Monoclinic In6Ga2Te3Se3S2 from first principles

In6Ga2Te3Se3S2 was derived from In3GaSe3S (R3m; itself made from InSe by substitution) by replacing 50% of the Se by Te in an ordered pattern.

The geometry is from rev-vdW-DF2 (VASP, 450 eV cutoff) under symmetry constraints. Single-point runs followed with the hybrid HSE06+D3(BJ) (VASP).

Computing times, on virtual CPUs of a shared Intel Xeon server
Method | k-points | One run
rev-vdW-DF2 (VASP) | 6×4×6 | not given
MS1 (VASP) | 6×4×6 | not given
r2SCAN+D3(BJ) (GPAW) | 6×4×6 | 33 min on 8 CPUs
PBE0-1/3 (VASP) | 3×2×3 | not given
HSE06+D3(BJ) (VASP) | 3×2×3 | not given
One run is the wall time to compute the 16-atom cell from scratch, at fixed geometry with those k-points, plus any analysis of its bands, orbitals and charges, which differs between methods.

Spin-orbit coupling is left out of the properties listed below, though the crystal holds Te. The formation energy's elemental references include the S8 molecule.

Property | Method and value
Band gap (eV) | rev-vdW-DF2 gives 0.13, HSE06+D3(BJ) gives 0.89
Formation energy (eV/atom) | rev-vdW-DF2 gives −0.424
Volume per atom (Å³) | rev-vdW-DF2 gives 30.17

The rev-vdW-DF2 gap is so narrow that the bands may be crossed or inverted. PBE0-1/3 typically makes a semiconductor's gap 1.1 eV too wide. The hybrid PBE0-1/3 in the program VASP disagrees on the band gap, giving 1.85 eV.

At 0 K, the machine-learned potential MACE-MPA-0+D3(BJ) finds no imaginary vibration in a supercell of 64 atoms. Its rev-vdW-DF2 energy of mixing from In3GaSe3S and In3GaTe3S in the R3m structure is +5 meV/atom.

The crystal is monoclinic (Cm). Its primitive cell in POSCAR format:
In6Ga2Te3Se3S2
1.0
-2.0377 0 -3.5293
-6.0727 -0.0623 3.5061
2.1594 16.9043 1.1062
S Ga Se Te In
2 2 3 3 6
Direct
0.9639 0.6546 0.9278
0.4643 0.156 0.9287
0.7535 0.2338 0.5069
0.2528 0.7463 0.5056
0.6175 0.2194 0.235
0.7212 0.8952 0.4424
0.369 0.4563 0.738
0.1257 0.7236 0.2513
0.2145 0.3877 0.4289
0.8763 0.9565 0.7527
0.5797 0.5354 0.1593
0.0797 0.0408 0.1593
0.4965 0.5034 0.993
0.9966 0.0023 0.9932
0.8314 0.2767 0.6627
0.3306 0.7699 0.6613